Relaxed structures: Hf4RhCu

One point defect at a time was put into Hf4RhCu: Cu vacancy; Hf vacancy (next to 4 Cu and 9 Hf); Rh-on-Hf antisite (next to 9 Hf and 4 Rh). The perfect cell has 24 atoms. Its lattice was held, and the atoms relaxed.

A neutral Cu vacancy in Hf4RhCu (P4/mmm), 24-atom cell, relaxed in r2SCAN:
{"group": "I4/mmm", "cell": {"a": 6.417, "c": 21.727}, "sites": [["Cu", "2a", 0, 0, 0], ["Cu", "4c", 0, 0.5, 0], ["Hf", "4e", 0, 0, 0.1718], ["Hf", "4e", 0, 0, 0.3256], ["Hf", "8g", 0, 0.5, 0.1727], ["Hf", "16m", 0.2482, 0.2482, 0.4222], ["Rh", "8f", 0.25, 0.25, 0.25]]}

A neutral Cu vacancy in Hf4RhCu (P4/mmm), 24-atom cell, relaxed in PBEsol:
{"group": "I4/mmm", "cell": {"a": 6.378, "c": 21.483}, "sites": [["Cu", "2a", 0, 0, 0], ["Cu", "4c", 0, 0.5, 0], ["Hf", "4e", 0, 0, 0.1714], ["Hf", "4e", 0, 0, 0.3258], ["Hf", "8g", 0, 0.5, 0.1725], ["Hf", "16m", 0.2473, 0.2473, 0.4225], ["Rh", "8f", 0.25, 0.25, 0.25]]}

A neutral Hf vacancy (next to 4 Cu and 9 Hf) in Hf4RhCu (P4/mmm), 24-atom cell, relaxed in r2SCAN:
{"group": "I4mm", "cell": {"a": 6.417, "c": 21.727}, "sites": [["Cu", "8c", 0.2158, 0.2158, 0.2407], ["Hf", "2a", 0, 0, 0.3295], ["Hf", "2a", 0, 0, 0.674], ["Hf", "2a", 0, 0, 0.8264], ["Hf", "4b", 0, 0.5, 0.1756], ["Hf", "4b", 0, 0.5, 0.3263], ["Hf", "8c", 0.2489, 0.2489, 0.9245], ["Hf", "8c", 0.2496, 0.2496, 0.5794], ["Rh", "2a", 0, 0, 0.0004], ["Rh", "2a", 0, 0, 0.5075], ["Rh", "4b", 0, 0.5, 0.0042]]}

A neutral Hf vacancy (next to 4 Cu and 9 Hf) in Hf4RhCu (P4/mmm), 24-atom cell, relaxed in PBEsol:
{"group": "I4mm", "cell": {"a": 6.378, "c": 21.483}, "sites": [["Cu", "8c", 0.2139, 0.2139, 0.24], ["Hf", "2a", 0, 0, 0.3301], ["Hf", "2a", 0, 0, 0.6746], ["Hf", "2a", 0, 0, 0.8259], ["Hf", "4b", 0, 0.5, 0.1749], ["Hf", "4b", 0, 0.5, 0.326], ["Hf", "8c", 0.2489, 0.2489, 0.9247], ["Hf", "8c", 0.2495, 0.2495, 0.0802], ["Rh", "2a", 0, 0, 0.0008], ["Rh", "2a", 0, 0, 0.5064], ["Rh", "4b", 0, 0.5, 0.0046]]}

A neutral Rh-on-Hf antisite (next to 9 Hf and 4 Rh) in Hf4RhCu (P4/mmm), 24-atom cell, relaxed in r2SCAN:
{"group": "I4mm", "cell": {"a": 6.417, "c": 21.727}, "sites": [["Cu", "2a", 0, 0, 0.5032], ["Cu", "2a", 0, 0, 0.9944], ["Cu", "4b", 0, 0.5, 0.4958], ["Hf", "2a", 0, 0, 0.1779], ["Hf", "2a", 0, 0, 0.6729], ["Hf", "2a", 0, 0, 0.8265], ["Hf", "4b", 0, 0.5, 0.1729], ["Hf", "4b", 0, 0.5, 0.3219], ["Hf", "8c", 0.2477, 0.2477, 0.0779], ["Hf", "8c", 0.2496, 0.2496, 0.9205], ["Rh", "2a", 0, 0, 0.3497], ["Rh", "8c", 0.2469, 0.2469, 0.7502]]}

A neutral Rh-on-Hf antisite (next to 9 Hf and 4 Rh) in Hf4RhCu (P4/mmm), 24-atom cell, relaxed in PBEsol:
{"group": "I4mm", "cell": {"a": 6.378, "c": 21.483}, "sites": [["Cu", "2a", 0, 0, 0.5047], ["Cu", "2a", 0, 0, 0.9936], ["Cu", "4b", 0, 0.5, 0.4967], ["Hf", "2a", 0, 0, 0.1788], ["Hf", "2a", 0, 0, 0.6722], ["Hf", "2a", 0, 0, 0.8273], ["Hf", "4b", 0, 0.5, 0.1728], ["Hf", "4b", 0, 0.5, 0.3221], ["Hf", "8c", 0.2469, 0.2469, 0.078], ["Hf", "8c", 0.2491, 0.2491, 0.4203], ["Rh", "2a", 0, 0, 0.3465], ["Rh", "8c", 0.2457, 0.2457, 0.7501]]}
